Relaxed structures: SrAg2Ga

A uniaxial stress strained SrAg2Ga along [1-100]. Positive strain is tensile. The atoms and the rest of the lattice relaxed, so that the only stress is the imposed one.

SrAg2Ga (R-3m), relaxed in r2SCAN:
{"group": "R-3m", "cell": {"a": 4.588, "c": 16.064}, "sites": [["Ag", "6c", 0, 0, 0.1995], ["Ga", "3b", 0, 0, 0.5], ["Sr", "3a", 0, 0, 0]]}

SrAg2Ga (R-3m), relaxed in PBEsol:
{"group": "R-3m", "cell": {"a": 4.548, "c": 15.85}, "sites": [["Ag", "6c", 0, 0, 0.2], ["Ga", "3b", 0, 0, 0.5], ["Sr", "3a", 0, 0, 0]]}

SrAg2Ga (R-3m), relaxed in r2SCAN+D3(BJ)-ATM:
{"group": "R-3m", "cell": {"a": 4.568, "c": 15.911}, "sites": [["Ag", "6c", 0, 0, 0.2004], ["Ga", "3b", 0, 0, 0.5], ["Sr", "3a", 0, 0, 0]]}

SrAg2Ga (R-3m), -1.6% uniaxial strain along [1-100], relaxed in r2SCAN:
{"group": "C2/m", "cell": {"a": 7.819, "b": 4.615, "c": 5.988, "beta": 116.12}, "sites": [["Ag", "4i", 0.2003, 0, 0.5992], ["Ga", "2d", 0, 0.5, 0.5], ["Sr", "2a", 0, 0, 0]]}

SrAg2Ga (R-3m), -1.6% uniaxial strain along [1-100], relaxed in PBEsol:
{"group": "C2/m", "cell": {"a": 7.751, "b": 4.576, "c": 5.915, "beta": 116.26}, "sites": [["Ag", "4i", 0.2008, 0, 0.6007], ["Ga", "2d", 0, 0.5, 0.5], ["Sr", "2a", 0, 0, 0]]}

SrAg2Ga (R-3m), -1.6% uniaxial strain along [1-100], relaxed in r2SCAN+D3(BJ)-ATM:
{"group": "C2/m", "cell": {"a": 7.785, "b": 4.594, "c": 5.94, "beta": 116.26}, "sites": [["Ag", "4i", 0.2012, 0, 0.6019], ["Ga", "2d", 0, 0.5, 0.5], ["Sr", "2a", 0, 0, 0]]}

SrAg2Ga (R-3m), -1.6% uniaxial strain along [1-100], relaxed in HSE06:
{"group": "C2/m", "cell": {"a": 7.855, "b": 4.626, "c": 6.072, "beta": 115.9}, "sites": [["Ag", "4i", 0.1997, 0, 0.5969], ["Ga", "2d", 0, 0.5, 0.5], ["Sr", "2a", 0, 0, 0]]}

SrAg2Ga (R-3m), -0.8% uniaxial strain along [1-100], relaxed in r2SCAN:
{"group": "C2/m", "cell": {"a": 7.883, "b": 4.602, "c": 5.98, "beta": 116.23}, "sites": [["Ag", "4i", 0.1999, 0, 0.5988], ["Ga", "2d", 0, 0.5, 0.5], ["Sr", "2a", 0, 0, 0]]}

SrAg2Ga (R-3m), -0.8% uniaxial strain along [1-100], relaxed in PBEsol:
{"group": "C2/m", "cell": {"a": 7.815, "b": 4.562, "c": 5.906, "beta": 116.34}, "sites": [["Ag", "4i", 0.2004, 0, 0.6003], ["Ga", "2d", 0, 0.5, 0.5], ["Sr", "2a", 0, 0, 0]]}

SrAg2Ga (R-3m), -0.8% uniaxial strain along [1-100], relaxed in r2SCAN+D3(BJ)-ATM:
{"group": "C2/m", "cell": {"a": 7.849, "b": 4.582, "c": 5.931, "beta": 116.35}, "sites": [["Ag", "4i", 0.2008, 0, 0.6014], ["Ga", "2d", 0, 0.5, 0.5], ["Sr", "2a", 0, 0, 0]]}

SrAg2Ga (R-3m), -0.8% uniaxial strain along [1-100], relaxed in HSE06:
{"group": "C2/m", "cell": {"a": 7.92, "b": 4.618, "c": 6.068, "beta": 115.96}, "sites": [["Ag", "4i", 0.1992, 0, 0.5963], ["Ga", "2d", 0, 0.5, 0.5], ["Sr", "2a", 0, 0, 0]]}

SrAg2Ga (R-3m), +0.8% uniaxial strain along [1-100], relaxed in r2SCAN:
{"group": "C2/m", "cell": {"a": 8.01, "b": 4.573, "c": 5.97, "beta": 116.41}, "sites": [["Ag", "4i", 0.199, 0, 0.5981], ["Ga", "2d", 0, 0.5, 0.5], ["Sr", "2a", 0, 0, 0]]}

SrAg2Ga (R-3m), +0.8% uniaxial strain along [1-100], relaxed in PBEsol:
{"group": "C2/m", "cell": {"a": 7.941, "b": 4.534, "c": 5.896, "beta": 116.51}, "sites": [["Ag", "4i", 0.1995, 0, 0.5995], ["Ga", "2d", 0, 0.5, 0.5], ["Sr", "2a", 0, 0, 0]]}

SrAg2Ga (R-3m), +0.8% uniaxial strain along [1-100], relaxed in r2SCAN+D3(BJ)-ATM:
{"group": "C2/m", "cell": {"a": 7.976, "b": 4.554, "c": 5.917, "beta": 116.53}, "sites": [["Ag", "4i", 0.2, 0, 0.6008], ["Ga", "2d", 0, 0.5, 0.5], ["Sr", "2a", 0, 0, 0]]}

SrAg2Ga (R-3m), +0.8% uniaxial strain along [1-100], relaxed in HSE06:
{"group": "C2/m", "cell": {"a": 8.048, "b": 4.601, "c": 6.062, "beta": 116.11}, "sites": [["Ag", "4i", 0.1981, 0, 0.5954], ["Ga", "2d", 0, 0.5, 0.5], ["Sr", "2a", 0, 0, 0]]}

SrAg2Ga (R-3m), +1.6% uniaxial strain along [1-100], relaxed in r2SCAN:
{"group": "C2/m", "cell": {"a": 8.074, "b": 4.557, "c": 5.967, "beta": 116.49}, "sites": [["Ag", "4i", 0.1985, 0, 0.5977], ["Ga", "2d", 0, 0.5, 0.5], ["Sr", "2a", 0, 0, 0]]}

SrAg2Ga (R-3m), +1.6% uniaxial strain along [1-100], relaxed in PBEsol:
{"group": "C2/m", "cell": {"a": 8.004, "b": 4.519, "c": 5.893, "beta": 116.6}, "sites": [["Ag", "4i", 0.199, 0, 0.5992], ["Ga", "2d", 0, 0.5, 0.5], ["Sr", "2a", 0, 0, 0]]}

SrAg2Ga (R-3m), +1.6% uniaxial strain along [1-100], relaxed in r2SCAN+D3(BJ)-ATM:
{"group": "C2/m", "cell": {"a": 8.039, "b": 4.539, "c": 5.912, "beta": 116.62}, "sites": [["Ag", "4i", 0.1995, 0, 0.6006], ["Ga", "2d", 0, 0.5, 0.5], ["Sr", "2a", 0, 0, 0]]}

SrAg2Ga (R-3m), +1.6% uniaxial strain along [1-100], relaxed in HSE06:
{"group": "C2/m", "cell": {"a": 8.111, "b": 4.593, "c": 6.055, "beta": 116.21}, "sites": [["Ag", "4i", 0.1976, 0, 0.5952], ["Ga", "2d", 0, 0.5, 0.5], ["Sr", "2a", 0, 0, 0]]}

SrAg2Ga (R-3m), +1.6% uniaxial strain along [1-100], other dimensions held, relaxed in r2SCAN:
{"group": "C2/m", "cell": {"a": 8.074, "b": 4.588, "c": 5.993, "beta": 116.68}, "sites": [["Ag", "4i", 0.1984, 0, 0.5964], ["Ga", "2d", 0, 0.5, 0.5], ["Sr", "2a", 0, 0, 0]]}

SrAg2Ga (R-3m), +1.6% uniaxial strain along [1-100], other dimensions held, relaxed in PBEsol:
{"group": "C2/m", "cell": {"a": 8.004, "b": 4.548, "c": 5.919, "beta": 116.79}, "sites": [["Ag", "4i", 0.1989, 0, 0.5979], ["Ga", "2d", 0, 0.5, 0.5], ["Sr", "2a", 0, 0, 0]]}

SrAg2Ga (R-3m), +1.6% uniaxial strain along [1-100], other dimensions held, relaxed in r2SCAN+D3(BJ)-ATM:
{"group": "C2/m", "cell": {"a": 8.039, "b": 4.568, "c": 5.942, "beta": 116.81}, "sites": [["Ag", "4i", 0.1994, 0, 0.5992], ["Ga", "2d", 0, 0.5, 0.5], ["Sr", "2a", 0, 0, 0]]}

SrAg2Ga (R-3m), +1.6% uniaxial strain along [1-100], other dimensions held, relaxed in HSE06:
{"group": "C2/m", "cell": {"a": 8.111, "b": 4.609, "c": 6.084, "beta": 116.39}, "sites": [["Ag", "4i", 0.1976, 0, 0.5942], ["Ga", "2d", 0, 0.5, 0.5], ["Sr", "2a", 0, 0, 0]]}
